Relaxed structures: ScPb2TaO6

In ScPb2TaO6 at 6 GPa, every Sc atom was replaced by Al, Y or La. Each began in the structure of ScPb2TaO6, and the atoms and the lattice relaxed at 6 GPa within its symmetry.

AlPb2TaO6 (I4/m), at 6 GPa, relaxed in HSE06 (VASP):
{"group": "I4/m", "cell": {"a": 5.488, "c": 7.762}, "sites": [["Al", "2a", 0, 0, 0], ["O", "4e", 0, 0, 0.2456], ["O", "8h", 0.2454, 0.7543, 0], ["Pb", "4d", 0, 0.5, 0.25], ["Ta", "2b", 0, 0, 0.5]]}

AlPb2TaO6 (I4/m), at 6 GPa, relaxed in PBEsol (GPAW):
{"group": "I4/m", "cell": {"a": 5.487, "c": 7.76}, "sites": [["Al", "2a", 0, 0, 0], ["O", "4e", 0, 0, 0.2452], ["O", "8h", 0.2442, 0.7538, 0], ["Pb", "4d", 0, 0.5, 0.25], ["Ta", "2b", 0, 0, 0.5]]}

AlPb2TaO6 (I4/m), at 6 GPa, relaxed in r2SCAN (VASP):
{"group": "I4/m", "cell": {"a": 5.497, "c": 7.774}, "sites": [["Al", "2a", 0, 0, 0], ["O", "4e", 0, 0, 0.245], ["O", "8h", 0.2448, 0.7549, 0], ["Pb", "4d", 0, 0.5, 0.25], ["Ta", "2b", 0, 0, 0.5]]}

YPb2TaO6 (I4/m), at 6 GPa, relaxed in HSE06 (VASP):
{"group": "I4/m", "cell": {"a": 5.742, "c": 8.359}, "sites": [["O", "4e", 0, 0, 0.2633], ["O", "8h", 0.1731, 0.7027, 0.5], ["Pb", "4d", 0, 0.5, 0.25], ["Ta", "2b", 0, 0, 0.5], ["Y", "2a", 0, 0, 0]]}

YPb2TaO6 (I4/m), at 6 GPa, relaxed in PBEsol (GPAW):
{"group": "I4/m", "cell": {"a": 5.709, "c": 8.354}, "sites": [["O", "4e", 0, 0, 0.2625], ["O", "8h", 0.1706, 0.6985, 0.5], ["Pb", "4d", 0, 0.5, 0.25], ["Ta", "2b", 0, 0, 0.5], ["Y", "2a", 0, 0, 0]]}

YPb2TaO6 (I4/m), at 6 GPa, relaxed in r2SCAN (VASP):
{"group": "I4/m", "cell": {"a": 5.75, "c": 8.386}, "sites": [["O", "4e", 0, 0, 0.2633], ["O", "8h", 0.1721, 0.7016, 0.5], ["Pb", "4d", 0, 0.5, 0.25], ["Ta", "2b", 0, 0, 0.5], ["Y", "2a", 0, 0, 0]]}

LaPb2TaO6 (I4/m), at 6 GPa, relaxed in HSE06 (VASP):
{"group": "I4/m", "cell": {"a": 5.853, "c": 8.595}, "sites": [["La", "2a", 0, 0, 0], ["O", "4e", 0, 0, 0.2697], ["O", "8h", 0.15, 0.6974, 0.5], ["Pb", "4d", 0, 0.5, 0.25], ["Ta", "2b", 0, 0, 0.5]]}

LaPb2TaO6 (I4/m), at 6 GPa, relaxed in PBEsol (GPAW):
{"group": "I4/m", "cell": {"a": 5.817, "c": 8.599}, "sites": [["La", "2a", 0, 0, 0], ["O", "4e", 0, 0, 0.2693], ["O", "8h", 0.1474, 0.6934, 0.5], ["Pb", "4d", 0, 0.5, 0.25], ["Ta", "2b", 0, 0, 0.5]]}

LaPb2TaO6 (I4/m), at 6 GPa, relaxed in r2SCAN (VASP):
{"group": "I4/m", "cell": {"a": 5.857, "c": 8.622}, "sites": [["La", "2a", 0, 0, 0], ["O", "4e", 0, 0, 0.2697], ["O", "8h", 0.1493, 0.6963, 0.5], ["Pb", "4d", 0, 0.5, 0.25], ["Ta", "2b", 0, 0, 0.5]]}
